Crystal record: MgPb4SnSe6 (P2/m)

MgPb4SnSe6 was built from MgPb4SnS6 (P2/m; itself made from PbS by substitution) by replacing S by Se.

Method
The geometry is from PBE (VASP, 450 eV cutoff) under symmetry constraints. Single-point runs followed with the hybrid HSE06@PBE (GPAW) and GLLB-SC (GPAW). Values from the machine-learned potential PET-OMAD-S follow a separate relaxation.

Computing times, on virtual CPUs of a shared server
Method | k-points | One run
PBE (VASP) | 4×6×3 | not given
GLLB-SC (GPAW) | 4×6×3 | 4.5 min on 4 CPUs
HSE06@PBE (GPAW) | 2×4×2 | 4.7 min on 4 CPUs
PET-OMAD-S | n/a | under 1 s on 1 CPU
One run is the wall time to compute the 12-atom cell from scratch, at fixed geometry with those k-points, plus any analysis of its bands, orbitals and charges, which differs between methods.

Spin-orbit coupling is left out of the properties listed below, though the crystal holds Pb.

Structure
The crystal is monoclinic (P2/m). Its primitive cell in extended XYZ format, in Å:
12
Lattice="0 0.0215 7.4505 4.2945 0 0 0 10.5697 -0.0066" pbc="T T T"
Mg 2.147 5.285 -0.003
Se 0 0.011 3.725
Se 0 3.764 6.306
Se 0 6.827 1.138
Se 2.147 0 0
Se 2.147 3.695 2.36
Se 2.147 6.896 5.084
Sn 0 5.296 3.722
Pb 0 8.742 6.218
Pb 0 1.849 1.226
Pb 2.147 8.751 2.458
Pb 2.147 1.841 4.986

Mg has 6 Se at 2.85 to 2.88 Å; Sn has 6 Se at 3.00 Å; Pb has 6 Se at 3.03 to 3.22 Å.

Properties
Property | Method and value
Band gap (eV) | PBE gives 0.14, HSE06@PBE gives 0.44, GLLB-SC gives 0.56
Formation energy (eV/atom) | PBE gives −0.633, PET-OMAD-S gives −0.619
Volume per atom (Å³) | PBE gives 28.18, PET-OMAD-S gives 26.73
Bulk modulus (GPa) | PET-OMAD-S gives 51
Harmonic-mean hole mass (m_e) | GLLB-SC gives 0.12

The PBE gap is so narrow that the bands may be crossed or inverted.

Stability
At 0 K, PET-OMAD-S finds no imaginary vibration in a supercell of 24 atoms.